Computed properties of Pb3S2Se (Imm2)

The starting structure is that of PbS (R3m), with 1/3 of the S replaced by Se in one ordered arrangement.

We optimised the atoms and lattice with plane-wave PBE in Quantum ESPRESSO, keeping the symmetry. We then ran the hybrid HSE06@PBE (GPAW) and AM05 (VASP) on the result.

Computing times, on virtual CPUs of a shared server
Method | k-points | One run
PBE (Quantum ESPRESSO) | 6×6×6 | 1.8 min on 8 CPUs
AM05 (VASP) | 6×6×6 | not given
HSE06@PBE (GPAW) | 4×4×4 | not given
One run is the wall time to compute the 6-atom cell from scratch, at fixed geometry with those k-points, plus any analysis of its bands, orbitals and charges, which differs between methods.

Spin-orbit coupling is left out of the properties listed below, though the crystal holds Pb. The formation energy's elemental references include the S8 molecule.

Property | Method and value
Band gap (eV) | PBE gives 0.48, HSE06@PBE gives 0.84, AM05 gives 0.46
Formation energy (eV/atom) | PBE gives −0.554
Volume per atom (Å³) | PBE gives 28.17
Harmonic-mean electron mass (m_e) | AM05 gives 0.152
Harmonic-mean hole mass (m_e) | AM05 gives 0.15

In PBE the gap is direct; the valence edge is mainly Se p, S p and Pb s; the conduction edge is mainly Pb p.

The machine-learned potential PET-OMAD-S relaxes the crystal into a higher symmetry, or very nearly so.

data_Pb3S2Se
_symmetry_space_group_name_H-M 'Imm2'
_symmetry_Int_Tables_number 44
_cell_length_a 4.296
_cell_length_b 18.212
_cell_length_c 4.321
_cell_angle_alpha 90
_cell_angle_beta 90
_cell_angle_gamma 90
loop_
_atom_site_label
_atom_site_fract_x
_atom_site_fract_y
_atom_site_fract_z
S1 0 0.1668 0.939
Se1 0.5 0 0.4466
Pb1 0 0.3301 0.9763
Pb2 0 0 0.9563